Computed properties of LuFe4P12 (Im-3)

This crystal was modelled from CeOs4P12 (Im-3) by replacing Os by Fe, then replacing Ce by Lu.

Method
LDA: plane-wave DFT (VASP), gave the structure
PET-OMat-S: machine-learned potential, relaxed for itself

Computing times, on virtual CPUs of a shared server
Method | k-points | One run
LDA (VASP) | 6×6×6 | 2.6 min on 2 CPUs
r2SCAN (VASP) | 6×6×6 | 3.7 min on 4 CPUs
PET-OMat-S | n/a | under 1 s on 1 CPU
One run is the wall time to compute the 17-atom cell from scratch, at fixed geometry with those k-points, plus any analysis of its bands, orbitals and charges, which differs between methods.

The density of states is a broadened average over interpolated bands, and can be 20% or more from the value at the Fermi level itself. The orbitals' densities at the program's own Fermi level add up to more than the LDA density of states. Two such values in three are over 10% too low, and some by half. The properties listed below are for a state with no moment on Fe. The formation energy's elemental references include orthorhombic P.

Structure
The crystal is cubic, Im-3 (No. 204), with a = 7.655 Å. Its sites are P 24g (0, 0.151, 0.350); Lu 2a (0, 0, 0); Fe 8c (1/4, 1/4, 1/4).

Properties
Property | LDA | PET-OMat-S
Formation energy (eV/atom) | −0.769 | −0.592
Volume per atom (Å³) | 13.19 | 13.77
Bulk modulus (GPa) | n/a | 152
Density of states within 0.4 eV of E_F (states/eV per atom) | 0.27 | n/a

It has no band gap in LDA, and the states at the Fermi level are mainly Fe d and P p.

Stability
At 0 K, PET-OMat-S finds no imaginary vibration at the zone centre.